Relaxed structures: Ir2ZnGa

In Ir2ZnGa, one Ga atom in 8 was replaced by Si or In. All runs used one cell of 32 atoms, in which the atoms and the lattice relaxed.

Ir2ZnGa (Fm-3m), relaxed in r2SCAN+rVV10:
{"group": "Fm-3m", "cell": {"a": 5.997}, "sites": [["Ga", "4b", 0, 0, 0.5], ["Ir", "8c", 0.25, 0.25, 0.25], ["Zn", "4a", 0, 0, 0]]}

Ir2ZnGa (Fm-3m), relaxed in HISS:
{"group": "Fm-3m", "cell": {"a": 5.989}, "sites": [["Ga", "4b", 0, 0, 0.5], ["Ir", "8c", 0.25, 0.25, 0.25], ["Zn", "4a", 0, 0, 0]]}

Si substituting for Ga in Ir2ZnGa (Fm-3m), 1 in 8, relaxed in r2SCAN:
{"group": "Fm-3m", "cell": {"a": 12.011}, "sites": [["Ga", "4a", 0, 0, 0], ["Ga", "24d", 0, 0.25, 0.25], ["Ir", "32f", 0.1222, 0.1222, 0.3778], ["Ir", "32f", 0.1257, 0.1257, 0.1257], ["Si", "4b", 0, 0, 0.5], ["Zn", "8c", 0.25, 0.25, 0.25], ["Zn", "24e", 0, 0, 0.2475]]}

Si substituting for Ga in Ir2ZnGa (Fm-3m), 1 in 8, relaxed in PBEsol:
{"group": "Fm-3m", "cell": {"a": 11.979}, "sites": [["Ga", "4a", 0, 0, 0], ["Ga", "24d", 0, 0.25, 0.25], ["Ir", "32f", 0.1222, 0.1222, 0.3778], ["Ir", "32f", 0.1257, 0.1257, 0.1257], ["Si", "4b", 0, 0, 0.5], ["Zn", "8c", 0.25, 0.25, 0.25], ["Zn", "24e", 0, 0, 0.2476]]}

Si substituting for Ga in Ir2ZnGa (Fm-3m), 1 in 8, relaxed in r2SCAN+rVV10:
{"group": "Fm-3m", "cell": {"a": 11.973}, "sites": [["Ga", "4a", 0, 0, 0], ["Ga", "24d", 0, 0.25, 0.25], ["Ir", "32f", 0.1223, 0.1223, 0.3777], ["Ir", "32f", 0.1257, 0.1257, 0.1257], ["Si", "4b", 0, 0, 0.5], ["Zn", "8c", 0.25, 0.25, 0.25], ["Zn", "24e", 0, 0, 0.2476]]}

Si substituting for Ga in Ir2ZnGa (Fm-3m), 1 in 8, relaxed in HSE06:
{"group": "Fm-3m", "cell": {"a": 12.008}, "sites": [["Ga", "4a", 0, 0, 0], ["Ga", "24d", 0, 0.25, 0.25], ["Ir", "32f", 0.1221, 0.1221, 0.3779], ["Ir", "32f", 0.1257, 0.1257, 0.1257], ["Si", "4b", 0, 0, 0.5], ["Zn", "8c", 0.25, 0.25, 0.25], ["Zn", "24e", 0, 0, 0.2475]]}

In substituting for Ga in Ir2ZnGa (Fm-3m), 1 in 8, relaxed in r2SCAN:
{"group": "Fm-3m", "cell": {"a": 12.092}, "sites": [["Ga", "4a", 0, 0, 0], ["Ga", "24d", 0, 0.25, 0.25], ["In", "4b", 0, 0, 0.5], ["Ir", "32f", 0.1244, 0.1244, 0.1244], ["Ir", "32f", 0.1284, 0.1284, 0.3716], ["Zn", "8c", 0.25, 0.25, 0.25], ["Zn", "24e", 0, 0, 0.2508]]}

In substituting for Ga in Ir2ZnGa (Fm-3m), 1 in 8, relaxed in PBEsol:
{"group": "Fm-3m", "cell": {"a": 12.057}, "sites": [["Ga", "4a", 0, 0, 0], ["Ga", "24d", 0, 0.25, 0.25], ["In", "4b", 0, 0, 0.5], ["Ir", "32f", 0.1244, 0.1244, 0.1244], ["Ir", "32f", 0.1283, 0.1283, 0.3717], ["Zn", "8c", 0.25, 0.25, 0.25], ["Zn", "24e", 0, 0, 0.2508]]}

In substituting for Ga in Ir2ZnGa (Fm-3m), 1 in 8, relaxed in r2SCAN+rVV10:
{"group": "Fm-3m", "cell": {"a": 12.052}, "sites": [["Ga", "4a", 0, 0, 0], ["Ga", "24d", 0, 0.25, 0.25], ["In", "4b", 0, 0, 0.5], ["Ir", "32f", 0.1244, 0.1244, 0.1244], ["Ir", "32f", 0.1283, 0.1283, 0.3717], ["Zn", "8c", 0.25, 0.25, 0.25], ["Zn", "24e", 0, 0, 0.2508]]}

In substituting for Ga in Ir2ZnGa (Fm-3m), 1 in 8, relaxed in HSE06:
{"group": "Fm-3m", "cell": {"a": 12.09}, "sites": [["Ga", "4a", 0, 0, 0], ["Ga", "24d", 0, 0.25, 0.25], ["In", "4b", 0, 0, 0.5], ["Ir", "32f", 0.1246, 0.1246, 0.1246], ["Ir", "32f", 0.1282, 0.1282, 0.3718], ["Zn", "8c", 0.25, 0.25, 0.25], ["Zn", "24e", 0, 0, 0.2506]]}

In substituting for Ga in Ir2ZnGa (Fm-3m), 1 in 8, relaxed in HISS:
{"group": "Fm-3m", "cell": {"a": 12.034}, "sites": [["Ga", "4a", 0, 0, 0], ["Ga", "24d", 0, 0.25, 0.25], ["In", "4b", 0, 0, 0.5], ["Ir", "32f", 0.1246, 0.1246, 0.1246], ["Ir", "32f", 0.1281, 0.1281, 0.3719], ["Zn", "8c", 0.25, 0.25, 0.25], ["Zn", "24e", 0, 0, 0.2506]]}
